Ba2Pd4PSb3 (P4mm)

Ba2Pd4PSb3 was derived from Ba2Pd4PAs3 (P4mm; itself made from BaPd2As2 by substitution) by replacing As by Sb.

The geometry is from PBE (VASP, 500 eV cutoff) under symmetry constraints. Values from the machine-learned potential PET-OMat-S follow a separate relaxation.

Computing times, on virtual CPUs of a shared server
Method | k-points | One run
PBE (VASP) | 7×7×3 | 2.3 min on 2 CPUs
PET-OMat-S | n/a | under 1 s on 1 CPU
One run is the wall time to compute the 10-atom cell from scratch, at fixed geometry with those k-points, plus any analysis of its bands, orbitals and charges, which differs between methods.

The density of states is a broadened average over interpolated bands, and can be 20% or more from the value at the Fermi level itself. The formation energy's elemental references include orthorhombic P.

data_Ba2Pd4PSb3
_symmetry_space_group_name_H-M 'P4mm'
_symmetry_Int_Tables_number 99
_cell_length_a 4.492
_cell_length_b 4.492
_cell_length_c 12.394
_cell_angle_alpha 90
_cell_angle_beta 90
_cell_angle_gamma 90
loop_
_atom_site_label
_atom_site_fract_x
_atom_site_fract_y
_atom_site_fract_z
P1 0.5 0.5 0.8611
Sb1 0.5 0.5 0.3641
Sb2 0.5 0.5 0.1186
Sb3 0.5 0.5 0.6425
Pd1 0 0.5 0.2408
Pd2 0 0.5 0.7734
Ba1 0 0 0.987
Ba2 0 0 0.4982

Property | Method and value
Formation energy (eV/atom) | PBE gives −0.694, PET-OMat-S gives −0.705
Volume per atom (Å³) | PBE gives 25.01, PET-OMat-S gives 24.99
Bulk modulus (GPa) | PET-OMat-S gives 49
Density of states at E_F (states/eV per atom) | PBE gives 0.50

It has no band gap in PBE.

At 0 K, PET-OMat-S finds it unstable, with imaginary vibration in a supercell of 40 atoms (down to 28i cm⁻¹).